V5Pt7 (C2/m)

This crystal was modelled from V5Pd7 (C2/m) by replacing Pd by Pt.

PBEsol: plane-wave DFT (Quantum ESPRESSO), gave the structure
PET-OMat-S: machine-learned potential, relaxed for itself

Computing times, on virtual CPUs of a shared Intel Xeon server
Method | k-points | One run
PBEsol (Quantum ESPRESSO) | 9×9×3 | 6.2 min on 16 CPUs
PET-OMat-S | n/a | under 1 s on 1 CPU
PBEsol+DMFT (w2dynamics) | 10×10×10 | not given
One run is the wall time to compute the 12-atom cell from scratch, at fixed geometry with those k-points, plus any analysis of its bands, orbitals and charges, which differs between methods. DMFT's k-points and times are for primitive cells, which can have fewer atoms, and one run covers its bands and all the iterations of its loop.

The density of states is a broadened average over interpolated bands, and can be 20% or more from the value at the Fermi level itself.

Property | PBEsol | PET-OMat-S
Formation energy (eV/atom) | −0.558 | −0.538
Volume per atom (Å³) | 14.00 | 14.52
Bulk modulus (GPa) | n/a | 225
Density of states within 0.4 eV of E_F (states/eV per atom) | 0.88 | n/a

It has no band gap in PBEsol, and the states at the Fermi level are mainly V d and Pt d. Dynamical mean-field theory (PBEsol+DMFT in w2dynamics; U = 4.9 eV and J = 0.64 eV on V d) describes the paramagnet at 600 K. Such results depend on U and J. The paramagnet is a Fermi liquid. It has a mass enhancement of 1.3 and no large unscreened d moment.

At 0 K, PET-OMat-S finds no imaginary vibration in a supercell of 48 atoms.

data_V5Pt7
_symmetry_space_group_name_H-M 'C2/m'
_symmetry_Int_Tables_number 12
_cell_length_a 8.593
_cell_length_b 3.807
_cell_length_c 10.812
_cell_angle_alpha 90
_cell_angle_beta 108.17
_cell_angle_gamma 90
loop_
_atom_site_label
_atom_site_fract_x
_atom_site_fract_y
_atom_site_fract_z
V1 0 0 0
V2 0.0047 0 0.7549
V3 0.3273 0 0.5766
Pt1 0 0 0.5
Pt2 0.3342 0 0.3387
Pt3 0.3389 0 0.085
Pt4 0.663 0 0.1746